Relaxed structures: LaGe2NbO8

In LaGe2NbO8, one La atom in 4 was replaced by Sr or Y. All runs used one cell of 48 atoms, in which the atoms and the lattice relaxed.

LaGe2NbO8 (I-4), relaxed in r2SCAN+rVV10:
{"group": "I-4", "cell": {"a": 4.921, "c": 11.161}, "sites": [["Ge", "2a", 0, 0, 0], ["Ge", "2c", 0, 0.5, 0.25], ["La", "2d", 0, 0.5, 0.75], ["Nb", "2b", 0, 0, 0.5], ["O", "8g", 0.1435, 0.7585, 0.3398], ["O", "8g", 0.1874, 0.2715, 0.9347]]}

Sr substituting for La in LaGe2NbO8 (I-4), 1 in 4, spin-polarized, relaxed in r2SCAN:
{"group": "I-4", "cell": {"a": 6.968, "c": 22.45}, "sites": [["Ge", "4e", 0, 0, 0.2534], ["Ge", "4f", 0, 0.5, 0.5011], ["Ge", "8g", 0.2465, 0.7511, 0.8745], ["La", "2a", 0, 0, 0], ["La", "2b", 0, 0, 0.5], ["La", "2d", 0, 0.5, 0.75], ["Nb", "8g", 0.2428, 0.2518, 0.3742], ["O", "8g", 0.0168, 0.7934, 0.9065], ["O", "8g", 0.0177, 0.2919, 0.1564], ["O", "8g", 0.0221, 0.2939, 0.6579], ["O", "8g", 0.025, 0.7904, 0.4084], ["O", "8g", 0.0559, 0.198, 0.7927], ["O", "8g", 0.0569, 0.7016, 0.5455], ["O", "8g", 0.0595, 0.2009, 0.2977], ["O", "8g", 0.0598, 0.6998, 0.0436], ["Sr", "2c", 0, 0.5, 0.25]]}

Sr substituting for La in LaGe2NbO8 (I-4), 1 in 4, spin-polarized, relaxed in PBEsol:
{"group": "I-4", "cell": {"a": 6.96, "c": 22.271}, "sites": [["Ge", "4e", 0, 0, 0.2531], ["Ge", "4f", 0, 0.5, 0.5011], ["Ge", "8g", 0.2471, 0.7509, 0.8743], ["La", "2a", 0, 0, 0], ["La", "2b", 0, 0, 0.5], ["La", "2d", 0, 0.5, 0.75], ["Nb", "8g", 0.2438, 0.2517, 0.3743], ["O", "8g", 0.0165, 0.7926, 0.9075], ["O", "8g", 0.0167, 0.2914, 0.1571], ["O", "8g", 0.0205, 0.2932, 0.6587], ["O", "8g", 0.0237, 0.79, 0.4092], ["O", "8g", 0.0544, 0.2002, 0.7938], ["O", "8g", 0.056, 0.7034, 0.5461], ["O", "8g", 0.0577, 0.2026, 0.298], ["O", "8g", 0.0594, 0.7017, 0.0441], ["Sr", "2c", 0, 0.5, 0.25]]}

Sr substituting for La in LaGe2NbO8 (I-4), 1 in 4, spin-polarized, relaxed in r2SCAN+rVV10:
{"group": "I-4", "cell": {"a": 6.955, "c": 22.329}, "sites": [["Ge", "4e", 0, 0, 0.2529], ["Ge", "4f", 0, 0.5, 0.5009], ["Ge", "8g", 0.247, 0.7511, 0.8744], ["La", "2a", 0, 0, 0], ["La", "2b", 0, 0, 0.5], ["La", "2d", 0, 0.5, 0.75], ["Nb", "8g", 0.2436, 0.2519, 0.3741], ["O", "8g", 0.0177, 0.7932, 0.907], ["O", "8g", 0.0182, 0.292, 0.1569], ["O", "8g", 0.0221, 0.2938, 0.6582], ["O", "8g", 0.0248, 0.7906, 0.4086], ["O", "8g", 0.0559, 0.1984, 0.7934], ["O", "8g", 0.0573, 0.7015, 0.5456], ["O", "8g", 0.0593, 0.2008, 0.2975], ["O", "8g", 0.0598, 0.6999, 0.044], ["Sr", "2c", 0, 0.5, 0.25]]}

Y substituting for La in LaGe2NbO8 (I-4), 1 in 4, relaxed in r2SCAN:
{"group": "I-4", "cell": {"a": 6.948, "c": 22.223}, "sites": [["Ge", "4e", 0, 0, 0.2486], ["Ge", "4f", 0, 0.5, 0.0013], ["Ge", "8g", 0.2473, 0.7478, 0.373], ["La", "2a", 0, 0, 0], ["La", "2b", 0, 0, 0.5], ["La", "2d", 0, 0.5, 0.75], ["Nb", "8g", 0.2477, 0.7521, 0.1261], ["O", "8g", 0.0182, 0.7927, 0.4058], ["O", "8g", 0.0185, 0.2872, 0.6583], ["O", "8g", 0.021, 0.2978, 0.1615], ["O", "8g", 0.0246, 0.7916, 0.9075], ["O", "8g", 0.0533, 0.2027, 0.7968], ["O", "8g", 0.0544, 0.7016, 0.0472], ["O", "8g", 0.0563, 0.209, 0.2903], ["O", "8g", 0.0603, 0.6999, 0.5437], ["Y", "2c", 0, 0.5, 0.25]]}

Y substituting for La in LaGe2NbO8 (I-4), 1 in 4, relaxed in PBEsol:
{"group": "I-4", "cell": {"a": 6.942, "c": 22.038}, "sites": [["Ge", "4e", 0, 0, 0.249], ["Ge", "4f", 0, 0.5, 0.001], ["Ge", "8g", 0.247, 0.2523, 0.1271], ["La", "2a", 0, 0, 0], ["La", "2b", 0, 0, 0.5], ["La", "2d", 0, 0.5, 0.75], ["Nb", "8g", 0.2483, 0.7516, 0.1261], ["O", "8g", 0.0177, 0.7921, 0.4067], ["O", "8g", 0.018, 0.2861, 0.6592], ["O", "8g", 0.0193, 0.2975, 0.1623], ["O", "8g", 0.0234, 0.7907, 0.9084], ["O", "8g", 0.0518, 0.2042, 0.7972], ["O", "8g", 0.0532, 0.7033, 0.0476], ["O", "8g", 0.0557, 0.211, 0.2912], ["O", "8g", 0.0595, 0.7021, 0.5445], ["Y", "2c", 0, 0.5, 0.25]]}

Y substituting for La in LaGe2NbO8 (I-4), 1 in 4, relaxed in r2SCAN+rVV10:
{"group": "I-4", "cell": {"a": 6.936, "c": 22.11}, "sites": [["Ge", "4e", 0, 0, 0.2488], ["Ge", "4f", 0, 0.5, 0.0011], ["Ge", "8g", 0.2474, 0.7476, 0.373], ["La", "2a", 0, 0, 0], ["La", "2b", 0, 0, 0.5], ["La", "2d", 0, 0.5, 0.75], ["Nb", "8g", 0.2479, 0.7518, 0.1261], ["O", "8g", 0.0187, 0.7927, 0.4062], ["O", "8g", 0.0189, 0.2869, 0.6587], ["O", "8g", 0.0211, 0.2979, 0.1619], ["O", "8g", 0.0248, 0.7915, 0.9078], ["O", "8g", 0.0531, 0.2026, 0.7969], ["O", "8g", 0.0543, 0.7015, 0.0473], ["O", "8g", 0.0567, 0.2092, 0.2907], ["O", "8g", 0.0604, 0.7001, 0.5441], ["Y", "2c", 0, 0.5, 0.25]]}
